ScTaRuIr (F-43m)

The starting structure is a calculated one from the Alexandria database (agm001312026).

r2SCAN: meta-GGA DFT (our DFT code), gave the structure
HSE06: hybrid DFT (our DFT code), relaxed for itself
PBEsol: plane-wave DFT (our DFT code), relaxed for itself
RPA@r2SCAN: random-phase approximation (VASP), at the r2SCAN geometry

Computing times, on virtual CPUs of a shared AMD EPYC server
Method | k-points | One run
r2SCAN (our DFT code) | 9×9×9 | 24 s on 1 CPU
r2SCAN (VASP) | 9×9×9 | not given
PBEsol (our DFT code) | 9×9×9 | 13 s on 1 CPU
SCAN+rVV10 (VASP) | 9×9×9 | not given
r2SCAN+SOC (VASP) | 9×9×9 | not given
HSEsol (our DFT code) | 7×7×7 | 32 s on 2 CPUs
HSE06 (our DFT code) | 7×7×7 | 32 s on 2 CPUs
RPA@r2SCAN (VASP) | n/a | not given
PBEsol+DMFT (w2dynamics) | 16×16×16 | not given
One run is the wall time to compute the 4-atom cell from scratch, at fixed geometry with those k-points, plus any analysis of its bands, orbitals and charges, which differs between methods. The RPA's time for a cell covers about twenty starts of its program, on the primitive cell and several k-meshes, which count as one run. DMFT's k-points and times are for primitive cells, which can have fewer atoms, and one run covers its bands and all the iterations of its loop.

The RPA's numerical error is about 5 meV per atom in a crystal with a clear gap and 15 in one without, or at times three times that, so it doesn't resolve smaller differences. The Fermi velocity is from interpolated bands, which at times puts it 10 to 20% too low. HSE06 tends to make a metal's bands too wide and its moments too large, so a GGA is often nearer to measurement. The density of states is a broadened average over interpolated bands, and can be 20% or more from the value at the Fermi level itself.

The crystal is cubic (F-43m). Its primitive cell in extended XYZ format, in Å:
4
Lattice="0 3.1792 3.1792 3.1792 0 3.1792 3.1792 3.1792 0" pbc="T T T"
Sc 0 0 0
Ru 4.769 4.769 4.769
Ta 3.179 3.179 3.179
Ir 1.59 1.59 1.59

At 0 K, PBEsol finds it unstable against strain, though local-orbital LDA in the program SIESTA finds no imaginary vibration at the zone centre.

Formation energy (eV/atom): r2SCAN gives −0.702, HSE06 gives −0.797, PBEsol gives −0.614, RPA@r2SCAN gives −0.660
Volume per atom (Å³): r2SCAN gives 16.07, HSE06 gives 15.97, PBEsol gives 15.78
Density of states at E_F (states/eV per atom): r2SCAN gives 0.88, HSE06 gives 0.70, PBEsol gives 0.90
Highest phonon at Γ (cm⁻¹): HSE06 gives 281, PBEsol gives 271
Mean Fermi velocity (10⁵ m/s): r2SCAN gives 3.7, HSE06 gives 4.1, PBEsol gives 3.7

It has no band gap in r2SCAN, and the states at the Fermi level are mainly Ru d, Ta d and Ir d. It has none in HSEsol or HSE06 either. Dynamical mean-field theory (PBEsol+DMFT in w2dynamics; U = 4.7 eV and J = 0.62 eV on Ru d) describes the paramagnet at 600 K. Such results depend on U and J. The paramagnet is a Fermi liquid. It has a mass enhancement of 1.1 and no large unscreened d moment.